Relaxed structures: Al3PAs2

The amount of Sn in Al3PAs2 was varied, by putting it in place of one Al atom (next to 3 As and 1 P) in cells of 54, 24 and 12 atoms. In each cell the atoms and the lattice relaxed.

Sn substituting for Al (next to 3 As and 1 P) in Al3PAs2 (P3m1), 3.7% Sn, relaxed in PBEsol (VASP):
{"group": "R3m", "cell": {"a": 11.925, "c": 29.227}, "sites": [["Al", "3a", 0, 0, 0.2527], ["Al", "3a", 0, 0, 0.5859], ["Al", "9b", 0.1103, 0.5552, 0.8056], ["Al", "9b", 0.1103, 0.5552, 0.4705], ["Al", "9b", 0.1108, 0.2216, 0.4722], ["Al", "9b", 0.2208, 0.4417, 0.6927], ["Al", "9b", 0.2218, 0.1109, 0.359], ["Al", "9b", 0.222, 0.111, 0.6923], ["Al", "18c", 0.0044, 0.3353, 0.2529], ["As", "9b", 0.096, 0.548, 0.5546], ["As", "9b", 0.1107, 0.2213, 0.223], ["As", "9b", 0.1109, 0.2218, 0.5564], ["As", "9b", 0.2209, 0.1104, 0.11], ["As", "9b", 0.2218, 0.4437, 0.4432], ["As", "9b", 0.2221, 0.111, 0.4432], ["P", "3a", 0, 0, 0.0042], ["P", "3a", 0, 0, 0.3338], ["P", "3a", 0, 0, 0.6671], ["P", "18c", 0.0001, 0.3331, 0.3339], ["Sn", "3a", 0, 0, 0.9176]]}

Sn substituting for Al (next to 3 As and 1 P) in Al3PAs2 (P3m1), 8.33% Sn, spin-polarized, relaxed in PBEsol (VASP):
{"group": "P3m1", "cell": {"a": 7.986, "c": 9.75}, "sites": [["Al", "1b", "1/3", "2/3", 0.9268], ["Al", "1c", "2/3", "1/3", 0.5824], ["Al", "3d", 0.168, 0.336, 0.5887], ["Al", "3d", 0.3364, 0.1682, 0.921], ["Al", "3d", 0.5027, 0.0055, 0.2394], ["As", "1b", "1/3", "2/3", 0.6759], ["As", "1c", "2/3", "1/3", 0.3307], ["As", "3d", 0.1784, 0.3569, 0.336], ["As", "3d", 0.3344, 0.1672, 0.6686], ["P", "1a", 0, 0, 0.9845], ["P", "3d", 0.5004, 0.0007, 0.9975], ["Sn", "1a", 0, 0, 0.2464]]}

Sn substituting for Al (next to 3 As and 1 P) in Al3PAs2 (P3m1), 16.7% Sn, relaxed in PBEsol (VASP):
12
Lattice="3.9788 0 0 -1.9894 3.4458 0 0 0 20.2373" pbc="T T T"
Sn 0 0 2.392
As 0 2.297 3.71
Al 0 2.297 6.178
As 1.989 1.149 6.999
Al 1.989 1.149 9.478
P 0 0 10.202
Al 0 0 12.579
As 0 2.297 13.418
Al 0 2.297 15.879
As 1.989 1.149 16.718
Al 1.989 1.149 19.17
P 0 0 19.879
